Relaxed structures: MgRh2Si

Films of MgRh2Si with (001) faces were cut to different thicknesses. Each has the bulk's composition, and bare surfaces. Indices refer to the conventional cell of the ordered crystal (Cmcm). The in-plane lattice was held at the bulk's, and all atoms relaxed.

The (001) surface of MgRh2Si (Cmcm), 7.0 Å film, relaxed in r2SCAN:
8
Lattice="2.9889 0 0 -1.4944 5.4789 0 0 0 19.5453" pbc="T T F"
Rh 1.494 1.674 6.69
Mg 1.494 5.236 7.949
Si 0 2.615 8.106
Rh 1.494 1.454 9.635
Rh 0 4.025 9.91
Si 1.494 2.864 11.44
Mg 0 0.243 11.596
Rh 0 3.805 12.855

The (001) surface of MgRh2Si (Cmcm), 7.0 Å film, relaxed in PBEsol:
8
Lattice="2.9627 0 0 -1.4813 5.4401 0 0 0 19.5453" pbc="T T F"
Rh 1.481 1.676 6.679
Mg 1.481 5.179 7.9
Si 0 2.597 8.115
Rh 1.481 1.426 9.632
Rh 0 4.014 9.913
Si 1.481 2.843 11.43
Mg 0 0.261 11.645
Rh 0 3.764 12.866

The (001) surface of MgRh2Si (Cmcm), 10.5 Å film, relaxed in r2SCAN:
12
Lattice="2.9889 0 0 -1.4944 5.4789 0 0 0 23.041" pbc="T T F"
Rh 1.494 1.641 6.643
Mg 1.494 5.219 8
Si 0 2.594 8.072
Rh 1.494 1.466 9.6
Rh 0 3.947 9.975
Mg 0 0.214 11.52
Si 1.494 2.821 11.52
Rh 0 3.947 13.066
Rh 1.494 1.466 13.441
Si 0 2.594 14.969
Mg 1.494 5.219 15.041
Rh 1.494 1.641 16.398

The (001) surface of MgRh2Si (Cmcm), 10.5 Å film, relaxed in PBEsol:
12
Lattice="2.9627 0 0 -1.4813 5.4401 0 0 0 23.041" pbc="T T F"
Rh 1.481 1.635 6.63
Mg 1.481 5.167 7.96
Si 0 2.585 8.067
Rh 1.481 1.447 9.594
Rh 0 3.925 9.975
Mg 0 0.222 11.52
Si 1.481 2.794 11.52
Rh 0 3.925 13.066
Rh 1.481 1.447 13.447
Si 0 2.585 14.974
Mg 1.481 5.167 15.081
Rh 1.481 1.635 16.411

The (001) surface of MgRh2Si (Cmcm), 14.0 Å film, relaxed in r2SCAN:
16
Lattice="2.9889 0 0 -1.4944 5.4789 0 0 0 26.5367" pbc="T T F"
Rh 1.494 1.666 6.653
Mg 1.494 5.247 7.985
Si 0 2.619 8.076
Rh 1.494 1.488 9.61
Rh 0 3.984 9.952
Mg 0 0.259 11.547
Si 1.494 2.848 11.514
Rh 0 3.961 13.009
Rh 1.494 1.518 13.528
Si 0 2.631 15.023
Mg 1.494 5.22 14.989
Rh 1.494 1.495 16.585
Rh 0 3.991 16.927
Si 1.494 2.859 18.46
Mg 0 0.232 18.551
Rh 0 3.812 19.884

The (001) surface of MgRh2Si (Cmcm), 14.0 Å film, relaxed in PBEsol:
16
Lattice="2.9627 0 0 -1.4813 5.4401 0 0 0 26.5367" pbc="T T F"
Rh 1.481 1.661 6.632
Mg 1.481 5.192 7.938
Si 0 2.61 8.066
Rh 1.481 1.466 9.593
Rh 0 3.961 9.95
Mg 0 0.264 11.544
Si 1.481 2.819 11.506
Rh 0 3.936 13.013
Rh 1.481 1.504 13.524
Si 0 2.621 15.03
Mg 1.481 5.176 14.993
Rh 1.481 1.479 16.587
Rh 0 3.975 16.944
Si 1.481 2.83 18.471
Mg 0 0.248 18.599
Rh 0 3.779 19.904

The (001) surface of MgRh2Si (Cmcm), 17.5 Å film, relaxed in r2SCAN:
20
Lattice="2.9889 0 0 -1.4944 5.4789 0 0 0 30.0324" pbc="T T F"
Rh 1.494 1.65 6.674
Mg 1.494 5.232 8.006
Si 0 2.602 8.095
Rh 1.494 1.471 9.629
Rh 0 3.969 9.966
Mg 0 0.234 11.547
Si 1.494 2.844 11.525
Rh 0 3.949 13.03
Rh 1.494 1.489 13.5
Si 0 2.613 15.016
Mg 1.494 5.19 15.016
Rh 1.494 1.489 16.532
Rh 0 3.949 17.002
Mg 0 0.234 18.485
Si 1.494 2.844 18.507
Rh 0 3.969 20.066
Rh 1.494 1.471 20.403
Si 0 2.602 21.937
Mg 1.494 5.232 22.026
Rh 1.494 1.65 23.359

The (001) surface of MgRh2Si (Cmcm), 17.5 Å film, relaxed in PBEsol:
20
Lattice="2.9627 0 0 -1.4813 5.4401 0 0 0 30.0324" pbc="T T F"
Rh 1.481 1.645 6.644
Mg 1.481 5.179 7.95
Si 0 2.594 8.075
Rh 1.481 1.451 9.603
Rh 0 3.947 9.955
Mg 0 0.242 11.537
Si 1.481 2.814 11.51
Rh 0 3.926 13.023
Rh 1.481 1.476 13.496
Si 0 2.606 15.016
Mg 1.481 5.147 15.016
Rh 1.481 1.476 16.536
Rh 0 3.926 17.009
Mg 0 0.242 18.496
Si 1.481 2.814 18.522
Rh 0 3.947 20.077
Rh 1.481 1.451 20.429
Si 0 2.594 21.958
Mg 1.481 5.179 22.082
Rh 1.481 1.645 23.389
